Computed properties of Ga2In3N4Sb (R3m)

Ga2In3N4Sb was modelled from Ga2B3N4P (R3m; itself made from BN by substitution) by replacing B by In, then replacing P by Sb.

VASP relaxed the cell in PBEsol, with PBE PAW potentials (N, Ga_d, In_d, Sb), a 520 eV cutoff, Gaussian smearing of 0.1 eV. A copy was also relaxed with the machine-learned potential PET-OMat-S.

Computing times, on virtual CPUs of a shared server
Method | k-points | One run
PBEsol (VASP) | 10×10×10 | 3.4 min on 6 CPUs
LAK (VASP) | 10×10×10 | 26 min on 8 CPUs
PET-OMat-S | n/a | under 1 s on 1 CPU
One run is the wall time to compute the 10-atom cell from scratch, at fixed geometry with those k-points, plus any analysis of its bands, orbitals and charges, which differs between methods.

An atom moved by 0.9 Å as the cell relaxed, so its bonds may not be those that it was built with. A machine-learned potential finds that this structure, once disturbed, distorts and gains at least 16 meV per atom. The density of states is a broadened average over interpolated bands, and can be 20% or more from the value at the Fermi level itself.

The crystal is trigonal (R3m). Its primitive cell in POSCAR format:
Ga2In3N4Sb
1.0
-3.3222 0 0.0001
-1.6611 2.8771 0.0001
1.6606 -0.9587 -17.2287
In N Sb Ga
3 4 1 2
Direct
0.9827 0.9827 0.948
0.3745 0.3745 0.1236
0.2088 0.2088 0.6264
0.3323 0.3323 0.997
0.1667 0.1667 0.5
0.5585 0.5585 0.6754
0.9405 0.9405 0.8215
0.7689 0.7689 0.3067
0.8213 0.8213 0.464
0.5958 0.5958 0.7873

At 0 K, PET-OMat-S finds almost no stiffness against one strain.

Property | Method and value
Formation energy (eV/atom) | PBEsol gives −0.091, PET-OMat-S gives −0.032
Volume per atom (Å³) | PBEsol gives 16.47, PET-OMat-S gives 17.22
Density of states at E_F (states/eV per atom) | PBEsol gives 0.13

It has no band gap in PBEsol.